Relaxed structures: B

One point defect at a time was put into pure B: B vacancy (6-fold site); B vacancy (7-fold site); Li interstitial. The perfect cell has 48 atoms. Its lattice was held, and the atoms relaxed.

A neutral B vacancy (6-fold site) in B (R-3m), 48-atom cell, relaxed in r2SCAN (VASP):
47
Lattice="0 -5.658 -4.1721 4.9 2.829 -4.1721 4.9 -2.829 4.1721" pbc="T T T"
B 4.808 -3.778 -6.937
B 5.676 -2.275 -6.937
B 4.874 -4.646 -5.516
B 6.461 -1.898 -5.516
B 6.331 -4.842 -4.497
B 8.297 -4.79 -4.527
B 7.358 -3.062 -4.497
B 1.406 -4.804 -4.429
B 3.45 -4.788 -4.446
B 2.445 -3.174 -4.427
B 5.871 -0.594 -4.446
B 3.971 -0.53 -4.427
B 4.863 1.184 -4.429
B 4.919 -3.977 -3.853
B 5.904 -2.271 -3.853
B 3.876 -2.238 -3.834
B 8.849 -5.109 -2.905
B 5.819 -5.188 -2.82
B 4.055 -5.142 -2.8
B 2.437 -2.424 -2.799
B 7.403 -2.445 -2.82
B 3.317 -0.899 -2.799
B 6.481 -0.941 -2.8
B 4.885 -7.477 -1.358
B 6.668 -4.886 -1.403
B 3.312 -4.72 -1.373
B 7.566 -3.331 -1.403
B 5.744 -0.508 -1.373
B 8.917 -0.492 -1.358
B 2.423 -3.221 -1.341
B 0.851 -0.491 -1.347
B 4.001 -0.488 -1.341
B 6.044 -3.489 -0.42
B 3.9 -3.38 -0.326
B 4.877 -1.687 -0.326
B 4.86 -6.765 0.294
B 5.943 -5.095 0.274
B 3.915 -5.048 0.273
B 2.431 -2.573 0.325
B 7.384 -2.599 0.274
B 6.329 -0.866 0.273
B 3.443 -0.819 0.325
B 8.289 -0.826 0.294
B 1.398 -0.807 0.354
B 6.487 -3.745 1.345
B 3.329 -3.742 1.354
B 4.906 -1.012 1.354

A neutral B vacancy (6-fold site) in B (R-3m), 48-atom cell, relaxed in PBEsol (VASP):
47
Lattice="0 -5.6329 -4.1685 4.8783 2.8165 -4.1685 4.8783 -2.8165 4.1685" pbc="T T T"
B 4.777 -3.758 -6.931
B 5.643 -2.258 -6.931
B 4.849 -4.623 -5.509
B 6.428 -1.888 -5.509
B 6.308 -4.811 -4.496
B 8.256 -4.767 -4.521
B 7.321 -3.058 -4.496
B 1.405 -4.78 -4.421
B 3.424 -4.771 -4.442
B 2.438 -3.169 -4.42
B 5.844 -0.58 -4.442
B 3.963 -0.527 -4.42
B 4.842 1.173 -4.421
B 4.891 -3.954 -3.849
B 5.87 -2.259 -3.849
B 3.87 -2.235 -3.828
B 8.778 -5.068 -2.874
B 5.795 -5.164 -2.823
B 4.034 -5.124 -2.802
B 2.428 -2.416 -2.803
B 7.37 -2.436 -2.823
B 3.306 -0.894 -2.803
B 6.454 -0.931 -2.802
B 4.865 -7.441 -1.351
B 6.65 -4.871 -1.407
B 3.298 -4.703 -1.37
B 7.543 -3.324 -1.407
B 5.722 -0.505 -1.37
B 8.876 -0.493 -1.351
B 2.415 -3.201 -1.337
B 0.853 -0.493 -1.342
B 3.98 -0.49 -1.337
B 6.007 -3.468 -0.431
B 3.894 -3.367 -0.33
B 4.863 -1.689 -0.33
B 4.834 -6.73 0.298
B 5.91 -5.078 0.267
B 3.906 -5.032 0.27
B 7.353 -2.58 0.267
B 2.427 -2.549 0.326
B 6.311 -0.866 0.27
B 3.421 -0.827 0.326
B 8.245 -0.821 0.298
B 1.395 -0.806 0.362
B 3.322 -3.726 1.348
B 6.454 -3.726 1.334
B 4.888 -1.014 1.348

A neutral Li interstitial in B (R-3m), 48-atom cell, relaxed in r2SCAN (VASP):
{"group": "R-3m", "cell": {"a": 9.8, "c": 12.516}, "sites": [["B", "18h", 0.0593, 0.1185, 0.6085], ["B", "18h", 0.0695, 0.139, 0.8519], ["B", "18h", 0.0977, 0.1955, 0.476], ["B", "18h", 0.1084, 0.2169, 0.7232], ["B", "36i", 0.0318, 0.2672, 0.1913], ["B", "36i", 0.047, 0.272, 0.9413], ["Li", "3a", 0, 0, 0]]}

A neutral Li interstitial in B (R-3m), 48-atom cell, relaxed in PBEsol (VASP):
{"group": "R-3m", "cell": {"a": 9.757, "c": 12.505}, "sites": [["B", "18h", 0.0595, 0.1189, 0.6082], ["B", "18h", 0.0689, 0.1377, 0.8518], ["B", "18h", 0.0983, 0.1967, 0.4758], ["B", "18h", 0.1084, 0.2168, 0.7233], ["B", "36i", 0.0327, 0.2677, 0.1915], ["B", "36i", 0.0465, 0.2715, 0.941], ["Li", "3a", 0, 0, 0]]}
